ScSbTe3 (Immm)

This crystal was derived from BiSbTe3 (Immm; itself made from Sb2Te3 by substitution) by replacing Bi by Sc.

Structure relaxed by PBE in the program VASP. Relaxed separately: the machine-learned potential SevenNet-l3i5.

Computing times, on virtual CPUs of a shared server
Method | k-points | One run
PBE (VASP) | 7×7×7 | 3.2 min on 4 CPUs
SevenNet-l3i5 | n/a | under 1 s on 1 CPU
One run is the wall time to compute the 10-atom cell from scratch, at fixed geometry with those k-points, plus any analysis of its bands, orbitals and charges, which differs between methods.

A machine-learned potential finds that this structure, once disturbed, distorts and gains at least 129 meV per atom. The density of states is a broadened average over interpolated bands, and can be 20% or more from the value at the Fermi level itself.

The crystal is orthorhombic (Immm). Its primitive cell in extended XYZ format, in Å:
10
Lattice="-4.2141 0 0 0 6.238 0 2.1071 -3.119 -11.8753" pbc="T T T"
Sb -2.107 0 -4.633
Sb 0 3.119 -7.243
Te 0 0 -2.59
Te -2.107 3.119 -9.285
Te -2.107 3.119 -4.22
Te 0 0 -7.655
Te -2.107 3.119 0
Te -2.107 0 0
Sc -2.107 0 -9.689
Sc 0 3.119 -2.187

Formation energy (eV/atom): PBE gives −0.426, SevenNet-l3i5 gives −0.470
Volume per atom (Å³): PBE gives 31.22, SevenNet-l3i5 gives 31.22
Density of states at E_F (states/eV per atom): PBE gives 0.62

It has no band gap in PBE.

At 0 K, SevenNet-l3i5 finds it unstable, with imaginary vibration at the zone centre (down to 55i cm⁻¹).